Computed properties of ScZr2N (Cmmm)

ScZr2N was derived from ScTi2N (Cmmm) by replacing Ti by Zr.

The geometry is from r2SCAN (500 eV cutoff) under symmetry constraints. Values from the hybrid HSE06 follow a separate relaxation.

Computing times, on virtual CPUs of a shared AMD EPYC server
Method | k-points | One run
r2SCAN | 9×9×12 | 40 s on 1 CPU
r2SCAN+SOC | 9×9×12 | 76 s on 1 CPU
HSE06 | 7×7×10 | 67 s on 2 CPUs
One run is the wall time to compute the 4-atom cell from scratch, at fixed geometry with those k-points, plus any analysis of its bands, orbitals and charges, which differs between methods.

The plasma energy is the unscreened one, from the bands' slopes on the Fermi surface, which was sampled on a fine grid of its own, and not on the k-mesh. It is not the plasmon's energy, which is shifted by transitions between bands. Among metals that have been measured, Drude fits to optical data mostly come within 10% of such values for simple and noble metals. They are up to about 40% lower for transition metals and their compounds, and lower still for strongly correlated ones. The mean over directions is a root mean square. The resistivity is only the part that phonons cause in a perfect, ordered crystal, by the Boltzmann equation with harmonic phonons and no thermal expansion. In tests, half of 74 compounds measured 1.1 to 2 times r2SCAN's value, or 1.2 to 2.1 times PBEsol's, in part from their defects. A quarter measured more, carbides often several times as much, and a few about a third less than was computed. The mean over directions is the inverse of the mean conductivity, and is near a polycrystal's value. HSE06 tends to make a metal's bands too wide and its moments too large, so a GGA is often nearer to measurement.

Property | Method and value
Formation energy (eV/atom) | r2SCAN gives −1.009, HSE06 gives −0.963
Volume per atom (Å³) | r2SCAN gives 18.27, HSE06 gives 18.20
Resistivity from phonons at 300 K (mean over directions), in μΩ cm | r2SCAN gives 27.7
Drude plasma energy (mean over directions), in eV | r2SCAN gives 4.24

It has no band gap in r2SCAN, and the states at the Fermi level are mainly Zr d and Sc d. It has none in HSE06 either.

At 0 K, r2SCAN finds no imaginary vibration in a supercell of 144 atoms.

data_ScZr2N
_symmetry_space_group_name_H-M 'Cmmm'
_symmetry_Int_Tables_number 65
_cell_length_a 4.672
_cell_length_b 9.607
_cell_length_c 3.257
_cell_angle_alpha 90
_cell_angle_beta 90
_cell_angle_gamma 90
loop_
_atom_site_label
_atom_site_fract_x
_atom_site_fract_y
_atom_site_fract_z
N1 0 0.5 0
Sc1 0 0 0
Zr1 0 0.3445 0.5